Crystal record: Ti5Nb2 (C2/c)

The starting structure is a calculated one from the Alexandria database (agm005531726).

The geometry is from r2SCAN (500 eV cutoff) under symmetry constraints. Single-point runs followed with the hybrid HSE06. Values from PBEsol and the machine-learned potential MACE-MPA-0 follow a separate relaxation.

Computing times, on virtual CPUs of a shared Intel Xeon server
Method | k-points | One run
r2SCAN | 6×6×6 | 80 s on 6 CPUs
PBEsol | 6×6×6 | 64 s on 6 CPUs
r2SCAN (second run) | 6×6×6 | 3.4 min on 1 CPU
HSE06 | 6×6×6 | 3.2 min on 16 CPUs
MACE-MPA-0 | n/a | under 1 s on 1 CPU
One run is the wall time to compute the 14-atom cell from scratch, at fixed geometry with those k-points, plus any analysis of its bands, orbitals and charges, which differs between methods.

HSE06 tends to make a metal's bands too wide and its moments too large, so a GGA is often nearer to measurement. The density of states is a broadened average over interpolated bands, and can be 20% or more from the value at the Fermi level itself.

The crystal is monoclinic (C2/c). Its primitive cell in POSCAR format:
Ti5Nb2
1.0
8.4999 -2.6567 0.0133
8.4999 2.6567 0.0133
-0.3554 0 5.4367
Ti Nb
10 4
Direct
0.8864 0.1136 0.25
0.1136 0.8864 0.75
0.0362 0.2516 0.5197
0.9638 0.7484 0.4803
0.7484 0.9638 0.9803
0.2516 0.0362 0.0197
0.8122 0.6165 0.166
0.1878 0.3835 0.834
0.3835 0.1878 0.334
0.6165 0.8122 0.666
0.7004 0.4441 0.8811
0.2996 0.5559 0.1189
0.5559 0.2996 0.6189
0.4441 0.7004 0.3811

At 0 K, PBEsol finds it unstable against strain. In r2SCAN it is unstable against its elements.

Property | r2SCAN | HSE06 | PBEsol | MACE-MPA-0
Formation energy (eV/atom) | 0.064 | n/a | 0.067 | 0.056
Volume per atom (Å³) | 17.54 | n/a | 16.97 | 17.45
Density of states within 0.4 eV of E_F (states/eV per atom) | 1.20 | 0.82 | 1.33 | n/a
Highest phonon at Γ (cm⁻¹) | n/a | n/a | 276 | 205

It has no band gap in r2SCAN, and the states at the Fermi level are mainly Ti d and Nb d. It has none in HSE06 either.